Crystal record: Ge2SSe3 (P-3m1)

Ge2SSe3 was modelled from Hf2SSe3 (P3m1; itself made from HfSe2 by substitution) by rearranging the S and Se atoms into a pattern of space group P-3m1, then replacing Hf by Ge.

How was it computed?
Structure relaxed by PBE+D3(BJ) in the program VASP.

Computing times, on virtual CPUs of a shared server
Method | k-points | One run
PBE+D3(BJ) (VASP) | 11×11×2 | 3.7 min on 2 CPUs
One run is the wall time to compute the 12-atom cell from scratch, at fixed geometry with those k-points, plus any analysis of its bands, orbitals and charges, which differs between methods.

The density of states is a broadened average over interpolated bands, and can be 20% or more from the value at the Fermi level itself. The formation energy's elemental references include the S8 molecule.

Where are the atoms?
The crystal is trigonal (P-3m1). Its primitive cell in POSCAR format:
Ge2SSe3
1.0
1.7753 -3.0749 0
1.7753 3.0749 0
0 0 23.6896
S Se Ge
2 6 4
Direct
0.6667 0.3333 0.691
0.3333 0.6667 0.0625
0.6667 0.3333 0.1846
0.3333 0.6667 0.8129
0.3333 0.6667 0.314
0.6667 0.3333 0.9405
0.6667 0.3333 0.4394
0.3333 0.6667 0.5688
0 0 0.0045
0 0 0.5044
0 0 0.7489
0 0 0.249

What does the calculation predict?
Property | PBE+D3(BJ)
Formation energy (eV/atom) | −0.187
Volume per atom (Å³) | 21.55
Density of states within 0.4 eV of E_F (states/eV per atom) | 0.25

It has no band gap in PBE+D3(BJ), and the states at the Fermi level are mainly Se p.